Relaxed structures: HfZrCN

Films of HfZrCN with (110) faces were cut to different thicknesses. Each has the bulk's composition, and bare surfaces. Indices refer to the conventional cell of the ordered crystal (P4/mmm). The in-plane lattice was held at the bulk's, and all atoms relaxed.

HfZrCN (P4/mmm), relaxed in PBE (Quantum ESPRESSO):
{"group": "P4/mmm", "cell": {"a": 3.271, "c": 4.622}, "sites": [["C", "1b", 0, 0, 0.5], ["Hf", "1a", 0, 0, 0], ["N", "1c", 0.5, 0.5, 0], ["Zr", "1d", 0.5, 0.5, 0.5]]}

The (110) surface of HfZrCN (P4/mmm), 4.6 Å film, relaxed in PBE (Quantum ESPRESSO):
8
Lattice="4.6217 0 0 0 4.6259 0 0 0 15.3116" pbc="T T F"
C 2.311 2.313 6.443
N 0 0 6.552
Zr 2.311 0 6.573
Hf 0 2.313 6.594
Hf 0 0 8.717
Zr 2.311 2.313 8.738
N 0 2.313 8.759
C 2.311 0 8.868

The (110) surface of HfZrCN (P4/mmm), 6.9 Å film, relaxed in PBE (Quantum ESPRESSO):
12
Lattice="4.6217 0 0 0 4.6259 0 0 0 17.6232" pbc="T T F"
C 2.311 2.313 6.418
N 0 0 6.535
Zr 2.311 0 6.577
Hf 0 2.313 6.631
Hf 0 0 8.812
C 2.311 0 8.812
N 0 2.313 8.812
Zr 2.311 2.313 8.812
Zr 2.311 0 11.046
Hf 0 2.313 10.992
N 0 0 11.088
C 2.311 2.313 11.206

The (110) surface of HfZrCN (P4/mmm), 9.2 Å film, relaxed in PBE (Quantum ESPRESSO):
16
Lattice="4.6217 0 0 0 4.6259 0 0 0 19.9348" pbc="T T F"
C 2.311 2.313 6.424
N 0 0 6.571
Zr 2.311 0 6.579
Hf 0 2.313 6.624
N 0 2.313 8.749
Hf 0 0 8.848
C 2.311 0 8.751
Zr 2.311 2.313 8.849
Zr 2.311 0 11.086
Hf 0 2.313 11.086
N 0 0 11.186
C 2.311 2.313 11.184
Hf 0 0 13.311
N 0 2.313 13.363
Zr 2.311 2.313 13.356
C 2.311 0 13.511
